Relaxed structures: Zn2Ge2PAs3

In Zn2Ge2PAs3, a fraction x of the Ge atoms was replaced by Sn. Every composition used one cell of 8 atoms with 2 of these sites, and the atoms and the lattice relaxed.

Zn2Ge2PAs3 (C2), relaxed in HSE06 (our DFT code):
{"group": "C2", "cell": {"a": 12.416, "b": 5.654, "c": 5.631, "beta": 116.68}, "sites": [["As", "2a", 0, 0.7357, 0], ["As", "4c", 0.2499, 0.2397, 0.2517], ["Ge", "4c", 0.1236, 0.4857, 0.3785], ["P", "2b", 0, 0.2509, 0.5], ["Zn", "4c", 0.121, 0.9992, 0.8616]]}

Zn2Ge2PAs3 (C2), relaxed in PBEsol+D3(BJ) (GPAW):
{"group": "C2", "cell": {"a": 12.263, "b": 5.558, "c": 5.535, "beta": 116.56}, "sites": [["As", "2a", 0, 0.7423, 0], ["As", "4c", 0.2499, 0.2392, 0.2446], ["Ge", "4c", 0.1239, 0.4855, 0.3784], ["P", "2b", 0, 0.2453, 0.5], ["Zn", "4c", 0.1204, 0.9994, 0.8599]]}

Zn2Ge2PAs3 (C2), relaxed in r2SCAN+D3(BJ) (our DFT code):
{"group": "C2", "cell": {"a": 12.331, "b": 5.597, "c": 5.576, "beta": 116.63}, "sites": [["As", "2a", 0, 0.7391, 0], ["As", "4c", 0.2499, 0.2397, 0.2482], ["Ge", "4c", 0.1237, 0.4856, 0.3786], ["P", "2b", 0, 0.2475, 0.5], ["Zn", "4c", 0.1207, 0.9993, 0.8611]]}

Zn2Ge2PAs3 (C2), relaxed in MS1 (VASP):
{"group": "C2", "cell": {"a": 12.433, "b": 5.641, "c": 5.609, "beta": 116.72}, "sites": [["As", "2a", 0, 0.7396, 0], ["As", "4c", 0.2487, 0.2393, 0.2466], ["Ge", "4c", 0.1243, 0.4873, 0.3796], ["P", "2b", 0, 0.2512, 0.5], ["Zn", "4c", 0.1201, 0.9959, 0.8576]]}

Zn2Ge2PAs3 (C2), relaxed in r2SCANh (our DFT code):
{"group": "C2", "cell": {"a": 12.366, "b": 5.62, "c": 5.6, "beta": 116.67}, "sites": [["As", "2a", 0, 0.7373, 0], ["As", "4c", 0.2499, 0.2398, 0.2502], ["Ge", "4c", 0.1236, 0.4857, 0.3785], ["P", "2b", 0, 0.2491, 0.5], ["Zn", "4c", 0.121, 0.9991, 0.8617]]}

Zn2Ge2PAs3 (C2), relaxed in optB88-vdW (CP2K):
{"group": "C2", "cell": {"a": 12.599, "b": 5.72, "c": 5.695, "beta": 116.52}, "sites": [["As", "2a", 0, 0.74, 0], ["As", "4c", 0.2497, 0.7386, 0.7526], ["Ge", "4c", 0.1236, 0.4845, 0.378], ["P", "2b", 0, 0.2471, 0.5], ["Zn", "4c", 0.1206, 0.0012, 0.8593]]}

Zn2SnGePAs3 (P1), relaxed in PBEsol (our DFT code):
8
Lattice="6.3353 -2.8415 0.0287 6.3419 2.8559 0.0262 -2.5527 -0.0051 5.0741" pbc="T T T"
Zn 10.787 0.003 0.759
As 2.629 1.283 1.227
Sn 6.949 -0.071 1.954
P 4.972 -1.509 2.606
Ge 3.181 -0.084 3.177
As 1.266 -1.402 3.931
Zn -0.673 -0.004 4.369
As 3.772 1.446 5.003

Zn2SnGePAs3 (P1), relaxed in r2SCAN (our DFT code):
8
Lattice="6.3531 -2.8526 0.0228 6.3595 2.8666 0.0211 -2.5643 -0.0044 5.0952" pbc="T T T"
Zn 10.815 0.002 0.747
As 2.627 1.291 1.244
Sn 6.965 -0.071 1.955
P 4.982 -1.505 2.613
Ge 3.188 -0.082 3.186
As 1.274 -1.404 3.928
Zn -0.677 -0.006 4.391
As 3.779 1.437 5.018

Zn2SnGePAs3 (P1), relaxed in PBEsol+D3(BJ) (GPAW):
8
Lattice="6.2742 -2.8149 0.0289 6.28 2.8276 0.0265 -2.5275 -0.0047 5.0246" pbc="T T T"
Zn 10.684 0.001 0.754
As 2.604 1.272 1.209
Sn 6.882 -0.071 1.935
P 4.926 -1.498 2.58
Ge 3.148 -0.082 3.148
As 1.251 -1.392 3.898
Zn -0.666 -0.004 4.325
As 3.736 1.437 4.957

Zn2SnGePAs3 (P1), relaxed in r2SCAN+D3(BJ) (our DFT code):
8
Lattice="6.3215 -2.8382 0.0233 6.3277 2.8518 0.0215 -2.5511 -0.0044 5.0689" pbc="T T T"
Zn 10.762 0.001 0.745
As 2.616 1.284 1.235
Sn 6.93 -0.071 1.946
P 4.958 -1.5 2.6
Ge 3.172 -0.082 3.17
As 1.267 -1.397 3.911
Zn -0.673 -0.005 4.368
As 3.761 1.433 4.992

Zn2SnGePAs3 (P1), relaxed in r2SCANh (our DFT code):
8
Lattice="6.3404 -2.8498 0.0202 6.3464 2.863 0.0186 -2.5612 -0.0041 5.0896" pbc="T T T"
Zn 10.793 0.001 0.739
As 2.617 1.29 1.249
Sn 6.949 -0.071 1.95
P 4.972 -1.496 2.608
Ge 3.181 -0.081 3.181
As 1.274 -1.402 3.914
Zn -0.676 -0.007 4.389
As 3.77 1.427 5.01

Zn2SnGePAs3 (P1), relaxed in optB88-vdW (CP2K):
8
Lattice="6.4618 -2.8991 0.0268 6.4679 2.9126 0.024 -2.6056 -0.0052 5.1822" pbc="T T T"
Zn 11.001 0 0.781
As 2.673 1.307 1.258
Sn 7.087 -0.071 1.99
P 5.071 -1.529 2.658
Ge 3.241 -0.088 3.244
As 1.291 -1.437 4.008
Zn -0.684 0 4.452
As 3.847 1.469 5.108

Zn2Sn2PAs3 (C2), relaxed in HSE06 (our DFT code):
{"group": "C2", "cell": {"a": 13.041, "b": 5.837, "c": 5.823, "beta": 116.45}, "sites": [["As", "2a", 0, 0.76, 0], ["As", "4c", 0.25, 0.7398, 0.7725], ["P", "2b", 0, 0.2276, 0.5], ["Sn", "4c", 0.1242, 0.486, 0.3778], ["Zn", "4c", 0.1208, 0.9982, 0.8608]]}

Zn2Sn2PAs3 (C2), relaxed in r2SCAN+D3(BJ) (our DFT code):
{"group": "C2", "cell": {"a": 12.95, "b": 5.785, "c": 5.773, "beta": 116.44}, "sites": [["As", "2a", 0, 0.7643, 0], ["As", "4c", 0.25, 0.7398, 0.7768], ["P", "2b", 0, 0.2234, 0.5], ["Sn", "4c", 0.1243, 0.486, 0.3777], ["Zn", "4c", 0.1206, 0.9983, 0.8603]]}

Zn2Sn2PAs3 (C2), relaxed in r2SCANh (our DFT code):
{"group": "C2", "cell": {"a": 12.99, "b": 5.808, "c": 5.795, "beta": 116.45}, "sites": [["As", "2a", 0, 0.7621, 0], ["As", "4c", 0.25, 0.74, 0.7744], ["P", "2b", 0, 0.2253, 0.5], ["Sn", "4c", 0.1243, 0.4861, 0.3777], ["Zn", "4c", 0.1208, 0.9982, 0.861]]}
